Relaxed structures: Ga3Al2P4As

One point defect at a time was put into Ga3Al2P4As: Al-on-P antisite (next to 3 Al and 1 Ga); Ga vacancy (next to 2 As and 2 P); Ga vacancy (next to 1 As and 3 P). The perfect cell has 30 atoms. Its lattice was held, and the atoms relaxed.

A neutral Al-on-P antisite (next to 3 Al and 1 Ga) in Ga3Al2P4As (Imm2), 30-atom cell, spin-polarized, relaxed in PBE (VASP):
30
Lattice="-3.9285 0 -5.5488 -7.857 0 5.5488 1.9643 9.8116 2.7744" pbc="T T T"
Ga -1.967 2.046 -2.767
Al -2.103 5.885 -2.798
Ga -5.905 2.031 -2.737
P -7.862 1.986 -1.367
P -3.922 1.994 -1.406
P -3.975 5.872 -1.363
Ga -3.952 0.029 -0.05
Al -7.843 3.925 0.016
Al -3.912 3.912 -0.013
Ga -3.92 7.819 0.017
Al -0.021 3.781 0.08
Ga -0.042 7.817 0.068
P -5.857 3.911 1.343
As -9.824 0.019 1.403
As -5.906 -0.001 1.416
As -1.96 0.026 1.374
P -9.825 3.968 1.364
P -1.983 3.968 1.398
P -5.878 7.817 1.382
P -1.996 7.863 1.428
Al -5.736 5.841 2.713
Ga -5.895 9.795 2.714
Ga -5.881 2.032 2.804
Al -1.956 5.914 2.792
P -7.862 1.965 4.139
Al -7.828 5.903 4.106
P -3.875 5.85 4.169
Ga -3.928 7.77 5.585
P -5.898 7.823 6.947
Ga -5.877 9.8 8.248

A neutral Ga vacancy (next to 2 As and 2 P) in Ga3Al2P4As (Imm2), 30-atom cell, spin-polarized, relaxed in PBE (VASP):
29
Lattice="-3.9285 0 -5.5488 -7.857 0 5.5488 1.9643 9.8116 2.7744" pbc="T T T"
As -5.647 0 -4.254
Ga -5.858 1.991 -2.777
Ga -1.937 2.007 -2.735
P -7.864 1.982 -1.412
P -3.915 2.001 -1.371
P -3.913 5.856 -1.379
Ga -7.94 0 -0.089
Ga -3.839 0 -0.074
Al -7.86 3.92 0.013
Al -3.917 3.927 0.041
Ga -3.894 7.821 -0.003
Ga 0.027 7.805 0.039
As -10.049 0 1.308
As -5.9 0 1.4
P -9.83 3.947 1.375
P -5.902 3.951 1.389
P -1.949 3.955 1.396
P -5.9 7.83 1.362
P -1.951 7.811 1.403
Al -9.83 5.932 2.745
Ga -5.954 2.027 2.838
Al -5.896 5.891 2.787
Al -1.953 5.884 2.816
P -7.866 5.864 4.149
P -7.87 1.854 4.248
P -3.937 5.861 4.163
Al -7.866 3.879 5.519
Ga -3.99 7.785 5.613
P -5.906 7.958 7.023

A neutral Ga vacancy (next to 1 As and 3 P) in Ga3Al2P4As (Imm2), 30-atom cell, spin-polarized, relaxed in PBE (VASP):
29
Lattice="-3.9285 0 -5.5488 -7.857 0 5.5488 1.9643 9.8116 2.7744" pbc="T T T"
Ga -5.899 2.033 -2.756
P -7.87 1.985 -1.356
P -3.932 2.011 -1.396
P -3.936 5.884 -1.414
Al -7.855 3.939 0.024
Al -3.926 3.957 0.004
Al -0.004 3.992 0.011
Ga -3.902 7.803 0.021
P -1.92 7.85 1.299
As -1.975 0.013 1.366
P -9.817 3.932 1.397
P -5.89 3.971 1.392
P -1.973 3.974 1.382
P -5.887 7.829 1.398
Ga -1.96 9.792 2.624
Al -1.954 5.946 2.744
Ga -5.949 9.789 2.747
Ga -9.813 1.926 2.768
Ga -5.887 2.037 2.799
Al -9.813 5.934 2.775
Al -5.911 5.911 2.826
P -3.917 5.871 4.149
P -7.843 1.994 4.186
P -7.868 5.955 4.179
As -3.932 9.804 4.159
As -7.855 9.496 4.357
Ga -3.943 7.779 5.593
P -5.942 7.849 6.866
Ga -5.839 9.761 8.259
